Relaxed structures: W4N3

Hydrostatic pressure was applied to W4N3. The atoms and the lattice relaxed at each pressure.

W4N3 (I4/mmm), unstable to distortion according to a learned potential, relaxed in r2SCAN (VASP):
{"group": "I4/mmm", "cell": {"a": 4.243, "c": 8.68}, "sites": [["N", "2a", 0, 0, 0], ["N", "4d", 0, 0.5, 0.25], ["W", "4c", 0, 0.5, 0], ["W", "4e", 0, 0, 0.2799]]}

W4N3 (I4/mmm), unstable to distortion according to a learned potential, relaxed in PBE (VASP):
{"group": "I4/mmm", "cell": {"a": 4.251, "c": 8.739}, "sites": [["N", "2a", 0, 0, 0], ["N", "4d", 0, 0.5, 0.25], ["W", "4c", 0, 0.5, 0], ["W", "4e", 0, 0, 0.2756]]}

W4N3 (I4/mmm), at 2 GPa, relaxed in r2SCAN (VASP):
{"group": "I4/mmm", "cell": {"a": 4.237, "c": 8.654}, "sites": [["N", "2a", 0, 0, 0], ["N", "4d", 0, 0.5, 0.25], ["W", "4c", 0, 0.5, 0], ["W", "4e", 0, 0, 0.2797]]}

W4N3 (I4/mmm), at 2 GPa, relaxed in PBE (VASP):
{"group": "I4/mmm", "cell": {"a": 4.245, "c": 8.711}, "sites": [["N", "2a", 0, 0, 0], ["N", "4d", 0, 0.5, 0.25], ["W", "4c", 0, 0.5, 0], ["W", "4e", 0, 0, 0.2754]]}

W4N3 (I4/mmm), at 4 GPa, relaxed in r2SCAN (VASP):
{"group": "I4/mmm", "cell": {"a": 4.232, "c": 8.628}, "sites": [["N", "2a", 0, 0, 0], ["N", "4d", 0, 0.5, 0.25], ["W", "4c", 0, 0.5, 0], ["W", "4e", 0, 0, 0.2795]]}

W4N3 (I4/mmm), at 4 GPa, relaxed in PBE (VASP):
{"group": "I4/mmm", "cell": {"a": 4.239, "c": 8.685}, "sites": [["N", "2a", 0, 0, 0], ["N", "4d", 0, 0.5, 0.25], ["W", "4c", 0, 0.5, 0], ["W", "4e", 0, 0, 0.2752]]}

W4N3 (I4/mmm), at 8 GPa, relaxed in r2SCAN (VASP):
{"group": "I4/mmm", "cell": {"a": 4.221, "c": 8.58}, "sites": [["N", "2a", 0, 0, 0], ["N", "4d", 0, 0.5, 0.25], ["W", "4c", 0, 0.5, 0], ["W", "4e", 0, 0, 0.2791]]}

W4N3 (I4/mmm), at 8 GPa, relaxed in PBE (VASP):
{"group": "I4/mmm", "cell": {"a": 4.228, "c": 8.634}, "sites": [["N", "2a", 0, 0, 0], ["N", "4d", 0, 0.5, 0.25], ["W", "4c", 0, 0.5, 0], ["W", "4e", 0, 0, 0.2747]]}
